Relaxed structures: MnCo2CSn

In MnCo2CSn, one Co atom in 12 was replaced by Ni or Pd. All runs used one cell of 30 atoms, in which the atoms and the lattice relaxed.

MnCo2CSn (P4/mmm), spin-polarized, relaxed in PBEsol:
{"group": "P4/mmm", "cell": {"a": 3.8, "c": 3.811}, "sites": [["C", "1b", 0, 0, 0.5], ["Co", "2e", 0, 0.5, 0.5], ["Mn", "1a", 0, 0, 0], ["Sn", "1c", 0.5, 0.5, 0]]}

MnCo2CSn (started in P4/mmm), spin-polarized, relaxed in r2SCAN (doubtful):
{"group": "P2/m", "cell": {"a": 3.885, "b": 3.885, "c": 3.901, "beta": 90.02}, "sites": [["C", "1c", 0, 0, 0.5], ["Co", "1f", 0, 0.5, 0.5], ["Co", "1g", 0.5, 0, 0.5], ["Mn", "1a", 0, 0, 0], ["Sn", "1e", 0.5, 0.5, 0]]}

Ni substituting for Co in MnCo2CSn (P4/mmm), 1 in 12, spin-polarized, relaxed in PBEsol (doubtful):
{"group": "C2/m", "cell": {"a": 10.766, "b": 7.611, "c": 8.517, "beta": 108.53}, "sites": [["C", "4h", 0, 0.2492, 0.5], ["C", "8j", 0.1667, 0.2499, 0.1667], ["Co", "2c", 0, 0, 0.5], ["Co", "4g", 0, 0.2504, 0], ["Co", "4i", 0.1654, 0.5, 0.1656], ["Co", "4i", 0.1665, 0, 0.167], ["Co", "8j", 0.1668, 0.2459, 0.6672], ["Mn", "4e", 0.25, 0.25, 0], ["Mn", "8j", 0.0833, 0.2508, 0.3337], ["Ni", "2d", 0, 0.5, 0.5], ["Sn", "4i", 0.0833, 0, 0.834], ["Sn", "4i", 0.0842, 0.5, 0.8341], ["Sn", "4i", 0.2494, 0, 0.4991]]}

Ni substituting for Co in MnCo2CSn (P4/mmm), 1 in 12, spin-polarized, relaxed in r2SCAN (doubtful):
{"group": "C2/m", "cell": {"a": 11.021, "b": 7.778, "c": 8.741, "beta": 108.94}, "sites": [["C", "4h", 0, 0.2497, 0.5], ["C", "8j", 0.1666, 0.2501, 0.1662], ["Co", "2c", 0, 0, 0.5], ["Co", "4g", 0, 0.2509, 0], ["Co", "4i", 0.162, 0.5, 0.1785], ["Co", "4i", 0.17, 0, 0.1581], ["Co", "8j", 0.1647, 0.2508, 0.6707], ["Mn", "4e", 0.25, 0.25, 0], ["Mn", "8j", 0.0848, 0.2464, 0.3349], ["Ni", "2d", 0, 0.5, 0.5], ["Sn", "4i", 0.0827, 0.5, 0.8354], ["Sn", "4i", 0.0833, 0, 0.8334], ["Sn", "4i", 0.2491, 0.5, 0.5018]]}

Pd substituting for Co in MnCo2CSn (P4/mmm), 1 in 12, spin-polarized, relaxed in PBEsol (doubtful):
{"group": "C2/m", "cell": {"a": 10.78, "b": 7.727, "c": 8.533, "beta": 108.61}, "sites": [["C", "4h", 0, 0.2381, 0.5], ["C", "8j", 0.1668, 0.2495, 0.1666], ["Co", "2c", 0, 0, 0.5], ["Co", "4g", 0, 0.2497, 0], ["Co", "4i", 0.165, 0.5, 0.1672], ["Co", "4i", 0.1688, 0, 0.1672], ["Co", "8j", 0.1669, 0.2406, 0.6683], ["Mn", "4e", 0.25, 0.25, 0], ["Mn", "8j", 0.0837, 0.2457, 0.3327], ["Pd", "2d", 0, 0.5, 0.5], ["Sn", "4i", 0.0834, 0, 0.8361], ["Sn", "4i", 0.0844, 0.5, 0.8396], ["Sn", "4i", 0.2472, 0, 0.4998]]}

Pd substituting for Co in MnCo2CSn (P4/mmm), 1 in 12, spin-polarized, relaxed in r2SCAN (doubtful):
{"group": "C2/m", "cell": {"a": 11.045, "b": 7.929, "c": 8.736, "beta": 109.28}, "sites": [["C", "4h", 0, 0.237, 0.5], ["C", "8j", 0.1669, 0.2504, 0.166], ["Co", "2c", 0, 0, 0.5], ["Co", "4g", 0, 0.2497, 0], ["Co", "4i", 0.1601, 0.5, 0.177], ["Co", "4i", 0.1695, 0, 0.164], ["Co", "8j", 0.1635, 0.2432, 0.6742], ["Mn", "4e", 0.25, 0.25, 0], ["Mn", "8j", 0.0855, 0.2445, 0.3337], ["Pd", "2d", 0, 0.5, 0.5], ["Sn", "4i", 0.0834, 0, 0.8368], ["Sn", "4i", 0.0844, 0.5, 0.8413], ["Sn", "4i", 0.2478, 0, 0.5002]]}
